Relaxed structures: Ta4C2N

Films of Ta4C2N with (11-20) faces were cut to different thicknesses. Each has the bulk's composition, and bare surfaces. Indices refer to the conventional cell of the ordered crystal (R-3m). The in-plane lattice was held at the bulk's, and all atoms relaxed.

Ta4C2N (R-3m), relaxed in r2SCAN (VASP):
{"group": "R-3m", "cell": {"a": 3.139, "c": 30.171}, "sites": [["C", "6c", 0, 0, 0.4193], ["N", "3a", 0, 0, 0], ["Ta", "6c", 0, 0, 0.125], ["Ta", "6c", 0, 0, 0.2877]]}

Ta4C2N (R-3m), relaxed in PBEsol (VASP):
{"group": "R-3m", "cell": {"a": 3.123, "c": 29.993}, "sites": [["C", "6c", 0, 0, 0.4194], ["N", "3a", 0, 0, 0], ["Ta", "6c", 0, 0, 0.125], ["Ta", "6c", 0, 0, 0.2882]]}

The (11-20) surface of Ta4C2N (R-3m), 4.7 Å film, relaxed in r2SCAN (VASP):
21
Lattice="10.2192 0.0007 0 -0.9647 5.351 0 0 0 16.1225" pbc="T T F"
C 7.541 0.175 6.497
N -0.482 2.676 6.544
C 1.713 5.177 6.497
Ta 6.11 1.612 6.605
Ta 3.144 3.74 6.605
Ta 1.129 1.351 6.733
Ta 8.126 4 6.733
N 0 0 8.061
Ta 3.805 0.926 8.061
Ta 8.608 1.39 8.061
C 2.285 2.486 8.061
C 6.97 2.866 8.061
Ta 0.647 3.962 8.061
Ta 5.449 4.426 8.061
Ta 1.129 1.351 9.389
Ta 8.126 4 9.389
Ta 6.11 1.612 9.518
Ta 3.144 3.74 9.518
C 7.541 0.175 9.625
N -0.482 2.676 9.579
C 1.713 5.177 9.625

The (11-20) surface of Ta4C2N (R-3m), 4.7 Å film, relaxed in PBEsol (VASP):
21
Lattice="10.1589 -0.0003 0 -0.9596 5.3225 0 0 0 16.1225" pbc="T T F"
C 7.482 0.212 6.506
N -0.48 2.661 6.529
C 1.717 5.11 6.506
Ta 6.062 1.665 6.625
Ta 3.137 3.657 6.625
Ta 1.089 1.301 6.714
Ta 8.11 4.021 6.714
N 0 0 8.061
Ta 3.769 0.879 8.061
Ta 8.56 1.415 8.061
C 2.239 2.401 8.061
C 6.96 2.922 8.061
Ta 0.639 3.907 8.061
Ta 5.43 4.443 8.061
Ta 1.089 1.301 9.409
Ta 8.11 4.021 9.409
Ta 6.062 1.665 9.498
Ta 3.137 3.657 9.498
C 7.482 0.212 9.616
N -0.48 2.661 9.593
C 1.717 5.11 9.616

The (11-20) surface of Ta4C2N (R-3m), 6.2 Å film, relaxed in r2SCAN (VASP):
28
Lattice="10.2192 0.0007 0 -0.9647 5.351 0 0 0 17.6838" pbc="T T F"
C 7.54 0.335 6.5
C 1.714 5.017 6.5
Ta 6.038 1.78 6.605
N -0.482 2.676 6.593
Ta 3.217 3.572 6.605
Ta 1.055 1.205 6.702
Ta 8.2 4.147 6.702
N 0 0 8.02
Ta 3.763 0.823 7.998
Ta 8.555 1.469 8.02
C 2.248 2.353 8.028
C 7.007 2.998 8.028
Ta 0.699 3.883 8.02
Ta 5.491 4.529 7.998
C 7.489 0.323 9.656
Ta 1.182 1.207 9.664
Ta 5.974 1.853 9.686
N -0.482 2.676 9.664
Ta 3.281 3.499 9.686
Ta 8.073 4.145 9.664
C 1.765 5.029 9.656
Ta 8.682 1.471 10.982
Ta 0.572 3.88 10.982
N 0 0 11.091
Ta 3.699 0.897 11.078
Ta 5.555 4.455 11.078
C 2.197 2.342 11.184
C 7.058 3.01 11.184

The (11-20) surface of Ta4C2N (R-3m), 6.2 Å film, relaxed in PBEsol (VASP):
28
Lattice="10.1589 -0.0003 0 -0.9596 5.3225 0 0 0 17.6838" pbc="T T F"
C 7.485 0.325 6.505
C 1.715 4.998 6.505
Ta 6.014 1.774 6.608
N -0.48 2.661 6.578
Ta 3.185 3.548 6.608
Ta 1.06 1.224 6.715
Ta 8.139 4.098 6.715
N 0 0 8.021
Ta 3.738 0.807 8.014
Ta 8.526 1.457 8.026
Ta 0.673 3.866 8.026
Ta 5.462 4.515 8.014
C 2.243 2.349 8.054
C 6.957 2.973 8.054
C 7.436 0.312 9.63
C 1.763 5.01 9.63
Ta 1.153 1.204 9.658
Ta 5.942 1.854 9.67
N -0.48 2.661 9.663
Ta 3.258 3.468 9.67
Ta 8.047 4.118 9.658
Ta 8.619 1.437 10.969
Ta 0.58 3.886 10.969
N 0 0 11.106
Ta 3.665 0.887 11.076
Ta 5.534 4.436 11.076
C 2.194 2.336 11.179
C 7.005 2.986 11.179

The (11-20) surface of Ta4C2N (R-3m), 7.8 Å film, relaxed in r2SCAN (VASP):
35
Lattice="10.2192 0.0007 0 -0.9647 5.351 0 0 0 19.2451" pbc="T T F"
C 7.521 0.29 6.469
C 1.733 5.062 6.469
Ta 6.052 1.793 6.609
N -0.482 2.676 6.563
Ta 3.202 3.559 6.609
Ta 1.066 1.183 6.698
Ta 8.188 4.168 6.698
Ta 8.553 1.483 7.925
Ta 0.702 3.869 7.925
Ta 3.796 0.827 7.998
C 2.232 2.306 8.036
C 7.022 3.046 8.036
Ta 5.458 4.524 7.998
N 0 0 8.092
C 7.537 0.339 9.623
Ta 1.159 1.209 9.623
Ta 6.072 1.879 9.623
N -0.482 2.676 9.623
Ta 3.183 3.473 9.623
Ta 8.096 4.143 9.623
C 1.718 5.013 9.623
N 0 0 11.153
Ta 3.796 0.827 11.247
C 2.232 2.306 11.209
C 7.022 3.046 11.209
Ta 5.458 4.524 11.247
Ta 8.553 1.483 11.32
Ta 0.702 3.869 11.32
Ta 1.066 1.183 12.547
Ta 8.188 4.168 12.547
Ta 6.052 1.793 12.636
Ta 3.202 3.559 12.636
N -0.482 2.676 12.682
C 7.521 0.29 12.776
C 1.733 5.062 12.776

The (11-20) surface of Ta4C2N (R-3m), 7.8 Å film, relaxed in PBEsol (VASP):
35
Lattice="10.1589 -0.0003 0 -0.9596 5.3225 0 0 0 19.2451" pbc="T T F"
C 7.472 0.3 6.489
N -0.48 2.661 6.546
C 1.727 5.022 6.489
Ta 6.017 1.789 6.619
Ta 3.182 3.534 6.619
Ta 1.05 1.193 6.708
Ta 8.149 4.129 6.708
Ta 3.762 0.807 8.013
Ta 8.521 1.471 7.962
C 2.221 2.301 8.046
C 6.979 3.021 8.046
Ta 0.678 3.851 7.962
Ta 5.438 4.515 8.013
N 0 0 8.102
C 7.474 0.334 9.623
Ta 1.146 1.197 9.623
Ta 6.029 1.879 9.623
N -0.48 2.661 9.623
Ta 3.17 3.444 9.623
Ta 8.053 4.125 9.623
C 1.725 4.989 9.623
N 0 0 11.143
Ta 3.762 0.807 11.232
C 2.221 2.301 11.199
C 6.979 3.021 11.199
Ta 5.438 4.515 11.232
Ta 8.521 1.471 11.283
Ta 0.678 3.851 11.283
Ta 1.05 1.193 12.537
Ta 8.149 4.129 12.537
Ta 6.017 1.789 12.626
Ta 3.182 3.534 12.626
N -0.48 2.661 12.7
C 7.472 0.3 12.756
C 1.727 5.022 12.756
